Relaxed structures: Al2B4N5P

In Al2B4N5P, every P atom was replaced by As or Sb. Each began in the structure of Al2B4N5P, and the atoms and the lattice relaxed within its symmetry.

Al2B4N5P (P3m1), unstable to distortion according to a learned potential, relaxed in PBE+D3(BJ) (Quantum ESPRESSO):
{"group": "P3m1", "cell": {"a": 2.566, "c": 21.704}, "sites": [["Al", "1a", 0, 0, 0.0037], ["Al", "1a", 0, 0, 0.2298], ["B", "1a", 0, 0, 0.6793], ["B", "1b", "1/3", "2/3", 0.1215], ["B", "1b", "1/3", "2/3", 0.5268], ["B", "1b", "1/3", "2/3", 0.832], ["N", "1b", "1/3", "2/3", 0.0537], ["N", "1b", "1/3", "2/3", 0.6793], ["N", "1c", "2/3", "1/3", 0.1481], ["N", "1c", "2/3", "1/3", 0.527], ["N", "1c", "2/3", "1/3", 0.8319], ["P", "1b", "1/3", "2/3", 0.3669]]}

Al2B4N5As (P3m1), unstable to distortion according to a learned potential, relaxed in PBE+D3(BJ) (Quantum ESPRESSO):
{"group": "P3m1", "cell": {"a": 2.591, "c": 21.948}, "sites": [["Al", "1a", 0, 0, 0.004], ["Al", "1a", 0, 0, 0.2238], ["As", "1b", "1/3", "2/3", 0.369], ["B", "1a", 0, 0, 0.6813], ["B", "1b", "1/3", "2/3", 0.1181], ["B", "1b", "1/3", "2/3", 0.5305], ["B", "1b", "1/3", "2/3", 0.8328], ["N", "1b", "1/3", "2/3", 0.0515], ["N", "1b", "1/3", "2/3", 0.6812], ["N", "1c", "2/3", "1/3", 0.1449], ["N", "1c", "2/3", "1/3", 0.5306], ["N", "1c", "2/3", "1/3", 0.8325]]}

Al2B4N5Sb (P3m1), unstable to distortion according to a learned potential, relaxed in PBE+D3(BJ) (Quantum ESPRESSO):
{"group": "P3m1", "cell": {"a": 2.652, "c": 22.274}, "sites": [["Al", "1a", 0, 0, 0.0036], ["Al", "1a", 0, 0, 0.2138], ["B", "1a", 0, 0, 0.6845], ["B", "1b", "1/3", "2/3", 0.1116], ["B", "1b", "1/3", "2/3", 0.5367], ["B", "1b", "1/3", "2/3", 0.8355], ["N", "1b", "1/3", "2/3", 0.0464], ["N", "1b", "1/3", "2/3", 0.6844], ["N", "1c", "2/3", "1/3", 0.1388], ["N", "1c", "2/3", "1/3", 0.5367], ["N", "1c", "2/3", "1/3", 0.8351], ["Sb", "1b", "1/3", "2/3", 0.3729]]}

Al2B4N5As (P3m1), held on the lattice of Al2B4N5P, relaxed in PBE+D3(BJ) (Quantum ESPRESSO):
{"group": "P3m1", "cell": {"a": 2.566, "c": 21.704}, "sites": [["Al", "1a", 0, 0, 0.0011], ["Al", "1a", 0, 0, 0.2258], ["As", "1b", "1/3", "2/3", 0.3707], ["B", "1a", 0, 0, 0.6812], ["B", "1b", "1/3", "2/3", 0.1184], ["B", "1b", "1/3", "2/3", 0.5314], ["B", "1b", "1/3", "2/3", 0.8315], ["N", "1b", "1/3", "2/3", 0.0508], ["N", "1b", "1/3", "2/3", 0.6811], ["N", "1c", "2/3", "1/3", 0.1453], ["N", "1c", "2/3", "1/3", 0.5315], ["N", "1c", "2/3", "1/3", 0.8313]]}
